Relaxed structures: VWMoSi6

Films of VWMoSi6 with (100) faces were cut to different thicknesses. Each has the bulk's composition, and bare surfaces. Indices refer to the conventional cell of the ordered crystal (Fmm2). The in-plane lattice was held at the bulk's, and all atoms relaxed.

VWMoSi6 (Fmm2), relaxed in PBEsol (Quantum ESPRESSO):
{"group": "Fmm2", "cell": {"a": 4.486, "b": 7.798, "c": 13.443}, "sites": [["Mo", "4a", 0, 0, 0.6668], ["Si", "8c", 0, 0.1646, 0.1644], ["Si", "8c", 0, 0.1648, 0.8352], ["Si", "8c", 0, 0.1664, 0.5004], ["V", "4a", 0, 0, 0.0001], ["W", "4a", 0, 0, 0.3332]]}

The (100) surface of VWMoSi6 (Fmm2), 4.5 Å film, relaxed in PBEsol (Quantum ESPRESSO):
18
Lattice="7.7706 -0.0002 0 -3.858 6.7452 0 0 0 15.2449" pbc="T T F"
Si -0.696 3.345 6.345
Si 0.663 5.689 6.345
Si 0.746 1.198 6.403
Si 3.243 5.503 6.403
Si 3.277 1.193 6.509
Si 4.504 3.308 6.509
Mo -1.929 5.626 6.546
W 5.923 1.071 6.794
V 1.876 3.419 6.821
V 7.69 0.047 8.424
W 0.109 4.444 8.451
Mo 3.885 2.254 8.699
Si -2.537 4.566 8.736
Si -1.31 6.681 8.736
Si 1.287 2.13 8.842
Si 2.702 4.57 8.842
Si -1.293 2.316 8.899
Si 1.26 6.717 8.899

The (100) surface of VWMoSi6 (Fmm2), 6.7 Å film, relaxed in PBEsol (Quantum ESPRESSO):
27
Lattice="7.7706 -0.0002 0 -3.858 6.7452 0 0 0 17.4897" pbc="T T F"
Si 0.657 1.132 6.539
Si 3.265 1.164 6.469
Si 4.523 3.333 6.469
Si -0.611 3.402 6.462
Si 0.656 5.586 6.462
Si 3.256 5.613 6.539
W 5.857 1.11 6.614
V 1.952 3.375 6.589
Mo -1.936 5.631 6.611
V -0.001 0.001 8.745
Si 5.197 0.009 8.745
Si 6.485 2.229 8.745
Si 1.316 2.263 8.745
Mo 3.877 2.258 8.745
Si -2.581 4.525 8.745
W 0.028 4.491 8.745
Si 2.601 4.479 8.745
Si -1.297 6.739 8.745
W 5.857 1.11 10.876
V 1.952 3.375 10.901
Mo -1.936 5.631 10.879
Si 0.657 1.132 10.951
Si 3.265 1.164 11.021
Si 4.523 3.333 11.021
Si -0.611 3.402 11.028
Si 0.656 5.586 11.028
Si 3.256 5.613 10.951

The (100) surface of VWMoSi6 (Fmm2), 9.0 Å film, relaxed in PBEsol (Quantum ESPRESSO):
36
Lattice="7.7706 -0.0002 0 -3.858 6.7452 0 0 0 19.7346" pbc="T T F"
Si 0.657 1.132 6.534
Si 3.263 1.174 6.467
Si 4.514 3.33 6.467
Si -0.602 3.4 6.457
Si 0.663 5.579 6.457
Si 3.256 5.613 6.534
W 5.852 1.113 6.598
V 1.952 3.375 6.592
Mo -1.93 5.627 6.584
V -0.001 0.001 8.737
Si 2.562 0 8.719
Si 5.198 0.005 8.73
Si 6.489 2.23 8.73
Si -2.586 4.521 8.719
W 0.023 4.494 8.75
Si 1.312 2.253 8.756
Mo 3.884 2.254 8.76
Si 2.608 4.488 8.756
Si 0.652 1.115 10.979
Si 3.228 1.149 11.015
W 5.837 1.122 10.985
Si -0.616 3.377 11.005
V 1.955 3.373 10.998
Si 4.518 3.372 11.015
Mo -1.93 5.627 10.975
Si 0.675 5.603 11.005
Si 3.268 5.626 10.979
V 7.766 0.003 13.143
W 0.038 4.485 13.136
Si 1.3 2.24 13.201
Mo 3.885 2.254 13.151
Si 2.613 4.504 13.201
Si 5.213 0.027 13.277
Si 6.477 2.207 13.277
Si -2.551 4.546 13.268
Si -1.301 6.703 13.268
